Computed properties of C24H10F24N10Co2 (P-1)

This crystal was modelled from C24H10F24N10Rh2 (P-1) by replacing Rh by Co.

How was it computed?
We optimised the atoms and lattice with plane-wave rVV10 in the DFT code, keeping the symmetry. We then ran the hybrid HSE06 on the result.

Computing times, on virtual CPUs of a shared AMD EPYC server
Method | k-points | One run
rVV10 | 3×3×2 | 2.5 min on 2 CPUs
r2SCAN+rVV10 | 3×3×2 | 31 s on 4 CPUs
DD-r2SCANH | 2×2×1 | 3.3 min on 4 CPUs
HSE06 | 2×2×2 | 2.2 min on 4 CPUs
One run is the wall time to compute the 70-atom cell from scratch, at fixed geometry with those k-points, plus any analysis of its bands, orbitals and charges, which differs between methods. One run of DD-r2SCANH leaves out the run for its permittivity. Semilocal runs correct the energies, forces and stresses of HSE06 for a coarse k-mesh, and a single run's time leaves them out.

The properties listed below are for a state with no moment on Co. The formation energy's elemental references include diamond-cubic C. The HSE06 k-mesh is coarse, which can put its gap about 0.05 eV off.

Where are the atoms?
The crystal is triclinic (P-1). Its primitive cell in extended XYZ format, in Å:
70
Lattice="9.1718 -0.0168 -0.0287 -0.4334 9.2229 0.0019 -2.2857 -3.6738 9.64" pbc="T T T"
H 5.4 2.857 5.342
H 1.053 2.675 4.271
H 7.504 5.605 3.116
H -1.051 -0.073 6.497
H 8.813 1.3 0.254
H -2.36 4.232 9.359
H 7.489 0.31 0.957
H -1.036 5.222 8.657
H 7.393 2.09 0.984
H -0.94 3.443 8.629
C 4.946 0.839 6.174
C 1.506 4.693 3.439
C 2.061 4.22 5.527
C 4.392 1.313 4.087
C 4.778 -2.463 8.757
C 1.674 7.996 0.856
C 6.1 6.037 4.797
C 0.353 -0.505 4.816
C 0.943 -0.985 6.89
C 5.51 6.518 2.723
C 4.999 1.861 5.221
C 1.454 3.671 4.393
C 6.807 5.609 6.03
C -0.355 -0.077 3.583
C 5.4 0.871 7.595
C 1.053 4.661 2.018
C 6.551 5.966 3.476
C -0.098 -0.433 6.137
C 2.248 3.582 6.863
C 4.205 1.95 2.751
C 0.993 -1.222 8.364
C 5.459 6.754 1.249
C 7.728 1.223 0.402
C -1.275 4.309 9.212
N 4.294 -2.437 7.706
N 2.159 7.969 1.908
N 2.445 5.492 5.259
N 4.008 0.04 4.354
N 1.95 -1.347 6.059
N 4.503 6.88 3.554
N 4.349 -0.25 5.63
N 2.104 5.782 3.983
N 4.859 6.586 4.824
N 1.593 -1.054 4.79
F 7.253 -2.651 7.002
F -0.801 8.183 2.611
F 4.387 0.653 8.479
F 2.066 4.879 1.135
F 6.357 -0.086 7.866
F 0.096 5.619 1.747
F 6.237 4.5 6.614
F 0.216 1.032 2.999
F 5.965 2.076 7.895
F 0.487 3.456 1.719
F -1.063 5.303 5.789
F 7.516 0.229 3.824
F -0.241 -1.023 8.918
F 6.694 6.555 0.695
F 3.516 3.729 7.349
F 2.937 1.803 2.265
F 1.868 -0.4 9.011
F 4.584 5.933 0.602
F 1.406 4.105 7.811
F 5.046 1.427 1.802
F 1.366 -2.508 8.662
F 5.087 8.04 0.951
F 1.982 2.241 6.793
F 4.471 3.291 2.82
Co 3.735 -2.089 5.871
Co 2.718 7.621 3.742

What does the calculation predict?
Property | rVV10 | HSE06
Band gap (eV) | 1.77 | 4.23
Formation energy (eV/atom) | −0.767 | n/a
Volume per atom (Å³) | 11.64 | n/a
Bulk modulus (GPa) | 11 | n/a

In rVV10 the gap is direct; the valence edge is mainly Co d; the conduction edge is mainly Co d. The hybrid DD-r2SCANH in a DFT program disagrees on the band gap, giving 6.43 eV.

What is known of its stability?
At 0 K, rVV10 finds no imaginary vibration at the zone centre.